Relaxed structures: HfZrTaSe6

In HfZrTaSe6, every Ta atom was replaced by V, Nb or Mo. Each began in the structure of HfZrTaSe6, and the atoms and the lattice relaxed within its symmetry.

HfZrTaSe6 (R3), relaxed in LDA (GPAW):
{"group": "R3", "cell": {"a": 6.189, "c": 17.955}, "sites": [["Hf", "3a", 0, 0, 0.8333], ["Se", "9b", 0.0026, 0.3267, 0.5897], ["Se", "9b", 0.0028, 0.676, 0.4103], ["Ta", "3a", 0, 0, 0.5], ["Zr", "3a", 0, 0, 0.1666]]}

HfZrNbSe6 (R3), relaxed in rev-vdW-DF2 (VASP):
{"group": "R3", "cell": {"a": 6.313, "c": 18.465}, "sites": [["Hf", "3a", 0, 0, 0.8333], ["Nb", "3a", 0, 0, 0.5001], ["Se", "9b", 0.0031, 0.6746, 0.4119], ["Se", "9b", 0.0032, 0.3286, 0.5881], ["Zr", "3a", 0, 0, 0.1667]]}

HfZrMoSe6 (R3), spin-polarized, relaxed in rev-vdW-DF2 (VASP):
{"group": "R3", "cell": {"a": 6.245, "c": 18.461}, "sites": [["Hf", "3a", 0, 0, 0.1668], ["Mo", "3a", 0, 0, 0.5], ["Se", "9b", 0.0103, 0.6692, 0.255], ["Se", "9b", 0.0108, 0.3406, 0.0783], ["Zr", "3a", 0, 0, 0.8332]]}

HfZrMoSe6 (R3), spin-polarized, relaxed in LDA (GPAW) (doubtful):
{"group": "R3", "cell": {"a": 6.077, "c": 17.874}, "sites": [["Hf", "3a", 0, 0, 0.8332], ["Mo", "3a", 0, 0, 0.5], ["Se", "9b", 0.0022, 0.6778, 0.4088], ["Se", "9b", 0.0029, 0.3247, 0.5912], ["Zr", "3a", 0, 0, 0.1667]]}

HfZrVSe6 (R3), held on the lattice of HfZrTaSe6, spin-polarized, relaxed in r2SCAN+D3(BJ) (VASP):
{"group": "R3", "cell": {"a": 6.341, "c": 18.621}, "sites": [["Hf", "3a", 0, 0, 0.8331], ["Se", "9b", 0.0028, 0.6814, 0.4164], ["Se", "9b", 0.0041, 0.322, 0.5836], ["V", "3a", 0, 0, 0.5], ["Zr", "3a", 0, 0, 0.167]]}

HfZrVSe6 (R3), held on the lattice of HfZrTaSe6, spin-polarized, relaxed in rev-vdW-DF2 (VASP):
{"group": "R3", "cell": {"a": 6.314, "c": 18.534}, "sites": [["Hf", "3a", 0, 0, 0.1669], ["Se", "9b", 0.0157, 0.669, 0.252], ["Se", "9b", 0.0164, 0.3461, 0.0813], ["V", "3a", 0, 0, 0.5], ["Zr", "3a", 0, 0, 0.8331]]}
